Relaxed structures: AlSb

Biaxial strain was applied to AlSb in the (111) plane. Positive strain is tensile. The atoms and the rest of the lattice relaxed, so that the only stress is the imposed one.

AlSb (F-43m), -2% biaxial strain in the (111) plane, relaxed in r2SCAN (VASP):
{"group": "R3m", "cell": {"a": 4.285, "c": 10.824}, "sites": [["Al", "3a", 0, 0, 0.9984], ["Sb", "3a", 0, 0, 0.7516]]}

AlSb (F-43m), -2% biaxial strain in the (111) plane, relaxed in PBEsol (Quantum ESPRESSO):
{"group": "R3m", "cell": {"a": 4.265, "c": 10.785}, "sites": [["Al", "3a", 0, 0, 0.0017], ["Sb", "3a", 0, 0, 0.2483]]}

AlSb (F-43m), -2% biaxial strain in the (111) plane, relaxed in PBEsol+SOC (VASP):
{"group": "R3m", "cell": {"a": 4.275, "c": 10.812}, "sites": [["Al", "3a", 0, 0, 0.9983], ["Sb", "3a", 0, 0, 0.7517]]}

AlSb (F-43m), -1% biaxial strain in the (111) plane, relaxed in r2SCAN (VASP):
{"group": "R3m", "cell": {"a": 4.329, "c": 10.766}, "sites": [["Al", "3a", 0, 0, 0.0008], ["Sb", "3a", 0, 0, 0.2492]]}

AlSb (F-43m), -1% biaxial strain in the (111) plane, relaxed in PBEsol (Quantum ESPRESSO):
{"group": "R3m", "cell": {"a": 4.309, "c": 10.722}, "sites": [["Al", "3a", 0, 0, 0.9992], ["Sb", "3a", 0, 0, 0.7508]]}

AlSb (F-43m), -1% biaxial strain in the (111) plane, relaxed in PBEsol+SOC (VASP):
{"group": "R3m", "cell": {"a": 4.319, "c": 10.748}, "sites": [["Al", "3a", 0, 0, 0.0008], ["Sb", "3a", 0, 0, 0.2492]]}

AlSb (F-43m), +1% biaxial strain in the (111) plane, relaxed in r2SCAN (VASP):
{"group": "R3m", "cell": {"a": 4.416, "c": 10.656}, "sites": [["Al", "3a", 0, 0, 0.9993], ["Sb", "3a", 0, 0, 0.2507]]}

AlSb (F-43m), +1% biaxial strain in the (111) plane, relaxed in PBEsol+SOC (VASP):
{"group": "R3m", "cell": {"a": 4.406, "c": 10.626}, "sites": [["Al", "3a", 0, 0, 0.9992], ["Sb", "3a", 0, 0, 0.2508]]}

AlSb (F-43m), +2% biaxial strain in the (111) plane, relaxed in r2SCAN (VASP):
{"group": "R3m", "cell": {"a": 4.46, "c": 10.604}, "sites": [["Al", "3a", 0, 0, 0.9986], ["Sb", "3a", 0, 0, 0.2514]]}

AlSb (F-43m), +2% biaxial strain in the (111) plane, relaxed in PBEsol+SOC (VASP):
{"group": "R3m", "cell": {"a": 4.45, "c": 10.568}, "sites": [["Al", "3a", 0, 0, 0.9984], ["Sb", "3a", 0, 0, 0.2516]]}

AlSb (F-43m), +2% biaxial strain in the (111) plane, other dimensions held, relaxed in r2SCAN (VASP):
{"group": "R3m", "cell": {"a": 4.46, "c": 10.71}, "sites": [["Al", "3a", 0, 0, 0.9991], ["Sb", "3a", 0, 0, 0.2509]]}

AlSb (F-43m), +2% biaxial strain in the (111) plane, other dimensions held, relaxed in PBEsol (Quantum ESPRESSO):
{"group": "R3m", "cell": {"a": 4.44, "c": 10.661}, "sites": [["Al", "3a", 0, 0, 0.999], ["Sb", "3a", 0, 0, 0.251]]}

AlSb (F-43m), +2% biaxial strain in the (111) plane, other dimensions held, relaxed in PBEsol+SOC (VASP):
{"group": "R3m", "cell": {"a": 4.45, "c": 10.686}, "sites": [["Al", "3a", 0, 0, 0.999], ["Sb", "3a", 0, 0, 0.251]]}
